Relaxed structures: LaGaGe

One point defect at a time was put into LaGaGe: Ge vacancy; Ge interstitial; La interstitial. The perfect cell has 24 atoms. Its lattice was held, and the atoms relaxed.

LaGaGe (P3m1), relaxed in r2SCAN (VASP):
{"group": "P3m1", "cell": {"a": 4.225, "c": 4.604}, "sites": [["Ga", "1b", "1/3", "2/3", 0.5806], ["Ge", "1c", "2/3", "1/3", 0.4344], ["La", "1a", 0, 0, 0.0008]]}

LaGaGe (P3m1), relaxed in PBEsol (GPAW):
{"group": "P3m1", "cell": {"a": 4.235, "c": 4.436}, "sites": [["Ga", "1c", "2/3", "1/3", 0.4188], ["Ge", "1b", "1/3", "2/3", 0.5661], ["La", "1a", 0, 0, 0.9991]]}

LaGaGe (P3m1), relaxed in LDA (VASP):
{"group": "P3m1", "cell": {"a": 4.185, "c": 4.417}, "sites": [["Ga", "1b", "1/3", "2/3", 0.5795], ["Ge", "1c", "2/3", "1/3", 0.436], ["La", "1a", 0, 0, 0.0004]]}

LaGaGe (P3m1), relaxed in vdW-DF3-opt2 (Quantum ESPRESSO):
{"group": "P3m1", "cell": {"a": 4.24, "c": 4.501}, "sites": [["Ga", "1c", "2/3", "1/3", 0.4158], ["Ge", "1a", 0, 0, 0.5695], ["La", "1b", "1/3", "2/3", 0.9988]]}

A neutral Ge vacancy in LaGaGe (P3m1), 24-atom cell, relaxed in r2SCAN (VASP):
{"group": "P3m1", "cell": {"a": 8.451, "c": 9.209}, "sites": [["Ga", "1b", "1/3", "2/3", 0.225], ["Ga", "1b", "1/3", "2/3", 0.7146], ["Ga", "3d", 0.2906, 0.1453, 0.2393], ["Ga", "3d", 0.3307, 0.1654, 0.7063], ["Ge", "1a", 0, 0, 0.7871], ["Ge", "3d", 0.5016, 0.0032, 0.7776], ["Ge", "3d", 0.5047, 0.0094, 0.2592], ["La", "1c", "2/3", "1/3", 0.0096], ["La", "1c", "2/3", "1/3", 0.4907], ["La", "3d", 0.1694, 0.3389, 0.0006], ["La", "3d", 0.1701, 0.3401, 0.4927]]}

A neutral Ge vacancy in LaGaGe (P3m1), 24-atom cell, relaxed in PBEsol (GPAW):
{"group": "P3m1", "cell": {"a": 8.469, "c": 8.872}, "sites": [["Ga", "1b", "1/3", "2/3", 0.2416], ["Ga", "1b", "1/3", "2/3", 0.7234], ["Ga", "3d", 0.2817, 0.1408, 0.2421], ["Ga", "3d", 0.3293, 0.1647, 0.7072], ["Ge", "1a", 0, 0, 0.7879], ["Ge", "3d", 0.5023, 0.0047, 0.774], ["Ge", "3d", 0.5059, 0.0117, 0.2513], ["La", "1c", "2/3", "1/3", 0.0056], ["La", "1c", "2/3", "1/3", 0.491], ["La", "3d", 0.171, 0.342, 0.9989], ["La", "3d", 0.1715, 0.3429, 0.4947]]}

A neutral Ge vacancy in LaGaGe (P3m1), 24-atom cell, relaxed in LDA (VASP):
{"group": "P3m1", "cell": {"a": 8.37, "c": 8.833}, "sites": [["Ga", "1b", "1/3", "2/3", 0.2347], ["Ga", "1b", "1/3", "2/3", 0.7202], ["Ga", "3d", 0.2885, 0.1443, 0.2408], ["Ga", "3d", 0.3293, 0.1647, 0.708], ["Ge", "1a", 0, 0, 0.788], ["Ge", "3d", 0.502, 0.004, 0.7743], ["Ge", "3d", 0.5055, 0.011, 0.2546], ["La", "1c", "2/3", "1/3", 0.0057], ["La", "1c", "2/3", "1/3", 0.4924], ["La", "3d", 0.1703, 0.3406, 0.9998], ["La", "3d", 0.1704, 0.3409, 0.4935]]}

A neutral Ge vacancy in LaGaGe (P3m1), 24-atom cell, relaxed in vdW-DF3-opt2 (Quantum ESPRESSO):
{"group": "P3m1", "cell": {"a": 8.48, "c": 9.001}, "sites": [["Ga", "1b", "1/3", "2/3", 0.2291], ["Ga", "1b", "1/3", "2/3", 0.7165], ["Ga", "3d", 0.2835, 0.1417, 0.2403], ["Ga", "3d", 0.3294, 0.1647, 0.7043], ["Ge", "1a", 0, 0, 0.7907], ["Ge", "3d", 0.5023, 0.0045, 0.7783], ["Ge", "3d", 0.5056, 0.0112, 0.2572], ["La", "1c", "2/3", "1/3", 0.0087], ["La", "1c", "2/3", "1/3", 0.4915], ["La", "3d", 0.1704, 0.3409, 0.9993], ["La", "3d", 0.1709, 0.3418, 0.4932]]}
